Triclinic Sc4In2C3Se3 from first principles

Sc4In2C3Se3 was derived from In2CSe (R3m; itself made from InAs by substitution) by replacing 66.7% of the In by Sc in an ordered pattern.

Structure relaxed by PBEsol in the program VASP. Also run on that structure: r2SCAN+rVV10 (VASP). Relaxed separately: the machine-learned potential PET-OMat-S.

Computing times, on virtual CPUs of a shared server
Method | k-points | One run
PBEsol (VASP) | 5×5×4 | 3.7 min on 8 CPUs
r2SCAN+rVV10 (VASP) | 5×5×4 | 6.3 min on 16 CPUs
PET-OMat-S | n/a | under 1 s on 1 CPU
One run is the wall time to compute the 12-atom cell from scratch, at fixed geometry with those k-points, plus any analysis of its bands, orbitals and charges, which differs between methods.

The formation energy's elemental references include diamond-cubic C.

Triclinic, P1 (No. 1), with a = 6.491 Å, b = 6.507 Å, c = 7.181 Å, α = 73.3°, β = 81.2°, γ = 60.3°
C (0.996, 0.521, 0.487), (0.340, 0.821, 0.519), (0.652, 0.176, 0.486)
Se (0.003, 0.010, 0.979), (0.330, 0.327, 0.989), (0.679, 0.661, 0.982)
Sc (0.002, 0.618, 0.186), (0.661, 0.271, 0.185), (0.328, 0.467, 0.589), (0.670, 0.813, 0.585)
In (0.348, 0.905, 0.211), (0.992, 0.160, 0.552)

Method | Band gap (eV) | Formation energy (eV/atom) | Volume per atom (Å³) | Bulk modulus (GPa)
PBEsol | 0.89 | −0.342 | 21.02 | n/a
PET-OMat-S | n/a | −0.374 | 21.99 | 59
r2SCAN+rVV10 | 1.14 | n/a | n/a | n/a

In PBEsol the gap is indirect; the valence edge is mainly C p and Sc d; the conduction edge is mainly Sc d.

At 0 K, PET-OMat-S finds no imaginary vibration in a supercell of 48 atoms. Its PBEsol energy of mixing from In2CSe and Sc2CSe in the R3m structure is +18 meV/atom.